Relaxed structures: PtNi3Si4

In PtNi3Si4, every Ni atom was replaced by Ti, Co or Pd. Each began in the structure of PtNi3Si4, and the atoms and the lattice relaxed within its symmetry.

PtTi3Si4 (Amm2), held on the lattice of PtNi3Si4, relaxed in PBEsol:
{"group": "Amm2", "cell": {"a": 3.342, "b": 6.078, "c": 9.523}, "sites": [["Pt", "2a", 0, 0, 0.3223], ["Si", "2a", 0, 0, 0.0651], ["Si", "2a", 0, 0, 0.5645], ["Si", "4e", 0.5, 0.2484, 0.936], ["Ti", "2a", 0, 0, 0.8135], ["Ti", "4e", 0.5, 0.2481, 0.6813]]}
